Relaxed structures: Pt4Sn

Films of Pt4Sn were cut with (100), (110) or (101) faces. Each has the bulk's composition, and bare surfaces. Indices refer to the conventional cell of the ordered crystal (I4/m). On the cubic axes of the simpler crystal in which Sn and Pt aren't told apart, (100) is of the type {310}, (110) is of the type {210} and (101) is of the type {531}. The in-plane lattice was held at the bulk's, and all atoms relaxed.

Pt4Sn (I4/m), relaxed in r2SCAN:
{"group": "I4/m", "cell": {"a": 6.289, "c": 4.087}, "sites": [["Pt", "8h", 0.0989, 0.6972, 0.5], ["Sn", "2a", 0, 0, 0]]}

Pt4Sn (I4/m), relaxed in PBEsol:
{"group": "I4/m", "cell": {"a": 6.265, "c": 4.057}, "sites": [["Pt", "8h", 0.0979, 0.6972, 0.5], ["Sn", "2a", 0, 0, 0]]}

The (100) surface of Pt4Sn (I4/m), 9.4 Å film, relaxed in r2SCAN:
15
Lattice="4.0875 0 0 0 6.2884 0 0 0 21.7352" pbc="T T F"
Pt 2.044 0.583 6.791
Sn 2.044 3.208 7.349
Pt 0 5.038 7.267
Pt 0 1.363 8.346
Pt 2.044 5.614 9.146
Pt 0 3.784 9.677
Pt 2.044 1.994 10.117
Sn 0 0 10.868
Pt 2.044 4.295 11.618
Pt 0 2.505 12.058
Pt 2.044 0.674 12.589
Pt 0 4.925 13.39
Sn 2.044 3.081 14.386
Pt 0 1.251 14.468
Pt 2.044 5.706 14.944

The (100) surface of Pt4Sn (I4/m), 9.4 Å film, relaxed in PBEsol:
15
Lattice="4.0568 0 0 0 6.265 0 0 0 21.7352" pbc="T T F"
Pt 2.028 0.563 6.802
Pt 0 5.04 7.286
Sn 2.028 3.192 7.361
Pt 0 1.355 8.358
Pt 2.028 5.595 9.148
Pt 0 3.762 9.673
Pt 2.028 1.984 10.133
Sn 0 0 10.868
Pt 2.028 4.281 11.603
Pt 0 2.503 12.063
Pt 2.028 0.67 12.587
Pt 0 4.91 13.378
Pt 0 1.225 14.449
Sn 2.028 3.073 14.374
Pt 2.028 5.702 14.934

The (110) surface of Pt4Sn (I4/m), 8.9 Å film, relaxed in r2SCAN:
10
Lattice="4.0875 0 0 -2.0438 4.4466 0 0 0 20.98" pbc="T T F"
Pt 0 1.266 6.654
Pt 2.044 2.939 7.403
Sn 2.044 0.146 7.893
Pt 0 2.144 9.17
Pt 2.044 0.844 10.441
Pt 2.044 3.602 10.539
Pt 0 2.302 11.81
Sn 2.044 4.301 13.087
Pt 2.044 1.508 13.577
Pt 0 3.181 14.326

The (110) surface of Pt4Sn (I4/m), 8.9 Å film, relaxed in PBEsol:
10
Lattice="4.0568 0 0 -2.0284 4.43 0 0 0 20.98" pbc="T T F"
Pt 0 1.26 6.678
Pt 2.028 2.924 7.498
Sn 2.028 0.15 7.982
Pt 0 2.052 9.192
Pt 2.028 3.58 10.415
Pt 2.028 0.85 10.565
Pt 0 2.378 11.788
Sn 2.028 4.28 12.998
Pt 2.028 1.506 13.482
Pt 0 3.17 14.302

The (101) surface of Pt4Sn (I4/m), 10.2 Å film, relaxed in r2SCAN:
15
Lattice="4.8938 -0.0025 0 -0.851 4.8192 0 0 0 22.5495" pbc="T T F"
Pt 2.165 0.107 6.923
Sn 0.835 2.379 6.881
Pt 3.708 4.327 7.493
Pt 3.545 1.901 8.395
Pt 1.048 0.955 9.347
Pt 2.505 4.4 9.925
Pt 0.041 3.253 10.545
Sn 2.545 1.969 11.275
Pt 0.154 0.688 12.005
Pt 1.733 4.358 12.624
Pt 4.041 2.983 13.202
Pt 1.544 2.038 14.155
Pt 0.53 4.431 15.057
Pt 2.924 3.832 15.627
Sn 4.254 1.56 15.669

The (101) surface of Pt4Sn (I4/m), 10.2 Å film, relaxed in PBEsol:
15
Lattice="4.8723 0.0002 0 -0.8446 4.7985 0 0 0 22.5495" pbc="T T F"
Sn 0.826 2.422 6.938
Pt 2.162 0.165 6.972
Pt 3.703 4.357 7.5
Pt 3.511 1.945 8.467
Pt 1.024 0.946 9.376
Pt 2.505 4.375 9.911
Pt 0.073 3.253 10.56
Sn 2.534 1.962 11.275
Pt 0.124 0.672 11.989
Pt 1.719 4.349 12.639
Pt 4.045 2.979 13.174
Pt 1.558 1.98 14.083
Pt 0.522 4.367 15.05
Sn 4.243 1.503 15.612
Pt 2.907 3.759 15.577
